Trigonal CuSnAsSe from first principles

CuSnAsSe was derived from CuGeAsSe (R3m) by replacing Ge by Sn.

We optimised the atoms and lattice with plane-wave r2SCAN in our DFT code, keeping the symmetry. For comparison we relaxed it with PBEsol (our DFT code) and the machine-learned potential SevenNet-l3i5.

Computing times, on virtual CPUs of a shared Intel Xeon server
Method | k-points | One run
r2SCAN (our DFT code) | 11×11×11 | 2 min on 2 CPUs
PBEsol (our DFT code) | 11×11×11 | 4.1 min on 1 CPU
r2SCAN (our DFT code, second run) | 11×11×11 | 2.9 min on 1 CPU
r2SCAN-L (VASP) | 11×11×11 | not given
HSE06 (our DFT code) | 9×9×9 | 2.5 min on 8 CPUs
SevenNet-l3i5 | n/a | under 1 s on 1 CPU
One run is the wall time to compute the 4-atom cell from scratch, at fixed geometry with those k-points, plus any analysis of its bands, orbitals and charges, which differs between methods.

The density of states is a broadened average over interpolated bands, and can be 20% or more from the value at the Fermi level itself.

The crystal is trigonal (R3m). Its primitive cell in POSCAR format:
CuSnAsSe
1.0
-4.1047 0 0
2.0523 -3.5548 0
2.0523 1.1849 6.6753
Cu Sn As Se
1 1 1 1
Direct
0.9976 0.9988 0.9965
0.0215 0.5107 0.5322
0.2371 0.1185 0.3556
0.2772 0.6386 0.9158

At 0 K, r2SCAN finds no imaginary vibration at the zone centre.

Property | r2SCAN | PBEsol | SevenNet-l3i5
Formation energy (eV/atom) | −0.233 | −0.156 | −0.185
Volume per atom (Å³) | 24.35 | 23.86 | 25.12
Bulk modulus (GPa) | n/a | 63 | 52
Density of states at E_F (states/eV per atom) | 0.07 | 0.11 | n/a
Shear modulus (GPa) | n/a | 25 | 17
Debye temperature from elasticity (K) | n/a | 240 | 198
Highest phonon at Γ (cm⁻¹) | 243 | 240 | 216

It has no band gap in r2SCAN, and the states at the Fermi level are mainly Se p and Cu d.